Computed properties of Pd6InSb (I4/mmm)

This crystal was modelled from Au6InSb (I4/mmm) by replacing Au by Ag, then replacing Ag by Pd.

Structure relaxed by r2SCAN in our DFT code. Relaxed separately: the hybrid HSE06 (our DFT code), PBEsol (our DFT code) and the machine-learned potential PET-OMAD-S.

Computing times, on virtual CPUs of a shared AMD EPYC server
Method | k-points | One run
r2SCAN (our DFT code) | 7×7×7 | 60 s on 1 CPU
r2SCAN (VASP) | 7×7×7 | not given
PBEsol (our DFT code) | 7×7×7 | 28 s on 1 CPU
r2SCAN+SOC (our DFT code) | 7×7×7 | 3.1 min on 4 CPUs
MS-PBEl (VASP) | 7×7×7 | not given
HSE06 (our DFT code) | 6×6×6 | 45 s on 6 CPUs
PET-OMAD-S | n/a | under 1 s on 1 CPU
One run is the wall time to compute the 8-atom cell from scratch, at fixed geometry with those k-points, plus any analysis of its bands, orbitals and charges, which differs between methods.

A machine-learned potential finds that this structure, once disturbed, distorts and gains at least 10 meV per atom. HSE06 tends to make a metal's bands too wide and its moments too large, so a GGA is often nearer to measurement. The density of states is a broadened average over interpolated bands, and can be 20% or more from the value at the Fermi level itself.

data_Pd6InSb
_symmetry_space_group_name_H-M 'I4/mmm'
_symmetry_Int_Tables_number 139
_cell_length_a 4.795
_cell_length_b 4.795
_cell_length_c 11.354
_cell_angle_alpha 90
_cell_angle_beta 90
_cell_angle_gamma 90
loop_
_atom_site_label
_atom_site_fract_x
_atom_site_fract_y
_atom_site_fract_z
In1 0 0 0
Sb1 0 0 0.5
Pd1 0 0 0.2509
Pd2 0 0.5 0.124

Property | r2SCAN | HSE06 | PBEsol | PET-OMAD-S
Formation energy (eV/atom) | −0.326 | −0.485 | −0.311 | −0.307
Volume per atom (Å³) | 16.31 | 16.25 | 15.95 | 15.97
Density of states within 0.4 eV of E_F (states/eV per atom) | 0.46 | 0.34 | 0.52 | n/a

It has no band gap in r2SCAN, and the states at the Fermi level are mainly Pd d. It has none in HSE06 either.

At 0 K, PBEsol finds it unstable, with imaginary vibration at the zone centre (down to 40i cm⁻¹).